Relaxed structures: AuGa

The outermost plane of Ga on both faces of a (10-10) film of AuGa was replaced by Si, In or Pb. The film has 12 atoms in its cell. They relaxed, at the in-plane lattice that an earlier step gave it.

A (10-10) film of AuGa, about 10 Å thick, relaxed in PBEsol:
12
Lattice="3.8518 0 0 0 5.7225 0 0 0 21.8954" pbc="T T F"
Ga 0 1.431 6.777
Au 1.926 2.898 7.612
Au 1.926 5.686 7.612
Ga 0 4.292 8.688
Ga 1.926 1.431 9.857
Au 0 0 10.948
Au 0 2.861 10.948
Ga 1.926 4.292 12.038
Ga 0 1.431 13.208
Au 1.926 0.036 14.283
Au 1.926 2.825 14.283
Ga 0 4.292 15.119

A (10-10) film of AuGa, about 10 Å thick, relaxed in r2SCAN:
12
Lattice="3.8518 0 0 0 5.7225 0 0 0 21.8954" pbc="T T F"
Ga 0 1.431 6.644
Au 1.926 2.891 7.557
Au 1.926 5.692 7.557
Ga 0 4.292 8.667
Ga 1.926 1.431 9.815
Au 0 0 10.948
Au 0 2.861 10.948
Ga 1.926 4.292 12.08
Ga 0 1.431 13.229
Au 1.926 0.03 14.338
Au 1.926 2.831 14.338
Ga 0 4.292 15.251

A (10-10) film of AuGa, about 10 Å thick, with Si for the outermost Ga, relaxed in PBEsol:
12
Lattice="3.8518 0 0 0 5.7225 0 0 0 21.3423" pbc="T T F"
Si 0 1.431 6.57
Au 1.926 2.872 7.345
Au 1.926 5.712 7.345
Ga 0 4.292 8.396
Ga 1.926 1.431 9.61
Au 0 0 10.671
Au 0 2.861 10.671
Ga 1.926 4.292 11.732
Ga 0 1.431 12.946
Au 1.926 0.011 13.997
Au 1.926 2.85 13.997
Si 0 4.292 14.773

A (10-10) film of AuGa, about 10 Å thick, with Si for the outermost Ga, relaxed in r2SCAN:
12
Lattice="3.8518 0 0 0 5.7225 0 0 0 21.3423" pbc="T T F"
Si 0 1.431 6.467
Au 1.926 2.866 7.312
Au 1.926 5.718 7.312
Ga 0 4.292 8.37
Ga 1.926 1.431 9.594
Au 0 0 10.671
Au 0 2.861 10.671
Ga 1.926 4.292 11.748
Ga 0 1.431 12.972
Au 1.926 0.005 14.03
Au 1.926 2.857 14.03
Si 0 4.292 14.876

A (10-10) film of AuGa, about 10 Å thick, with In for the outermost Ga, relaxed in PBEsol:
12
Lattice="3.8518 0 0 0 5.7225 0 0 0 21.3423" pbc="T T F"
In 0 1.431 5.887
Au 1.926 2.888 7.349
Au 1.926 5.696 7.349
Ga 0 4.292 8.435
Ga 1.926 1.431 9.527
Au 0 0 10.671
Au 0 2.861 10.671
Ga 1.926 4.292 11.815
Ga 0 1.431 12.908
Au 1.926 0.027 13.993
Au 1.926 2.835 13.993
In 0 4.292 15.455

A (10-10) film of AuGa, about 10 Å thick, with In for the outermost Ga, relaxed in r2SCAN:
12
Lattice="3.8518 0 0 0 5.7225 0 0 0 21.3423" pbc="T T F"
In 0 1.431 5.783
Au 1.926 2.882 7.309
Au 1.926 5.701 7.309
Ga 0 4.292 8.418
Ga 1.926 1.431 9.498
Au 0 0 10.671
Au 0 2.861 10.671
Ga 1.926 4.292 11.844
Ga 0 1.431 12.924
Au 1.926 0.021 14.034
Au 1.926 2.84 14.034
In 0 4.292 15.559

A (10-10) film of AuGa, about 10 Å thick, with Pb for the outermost Ga, relaxed in PBEsol:
12
Lattice="3.8518 0 0 0 5.7225 0 0 0 21.3423" pbc="T T F"
Pb 0 1.431 5.88
Au 1.926 2.88 7.477
Au 1.926 5.703 7.477
Ga 0 4.292 8.402
Ga 1.926 1.431 9.637
Au 0 0 10.671
Au 0 2.861 10.671
Ga 1.926 4.292 11.705
Ga 0 1.431 12.94
Au 1.926 0.019 13.865
Au 1.926 2.842 13.865
Pb 0 4.292 15.462

A (10-10) film of AuGa, about 10 Å thick, with Pb for the outermost Ga, relaxed in r2SCAN:
12
Lattice="3.8518 0 0 0 5.7225 0 0 0 21.3423" pbc="T T F"
Pb 0 1.431 5.805
Au 1.926 2.879 7.434
Au 1.926 5.705 7.434
Ga 0 4.292 8.383
Ga 1.926 1.431 9.61
Au 0 0 10.671
Au 0 2.861 10.671
Ga 1.926 4.292 11.732
Ga 0 1.431 12.959
Au 1.926 0.017 13.908
Au 1.926 2.844 13.908
Pb 0 4.292 15.537
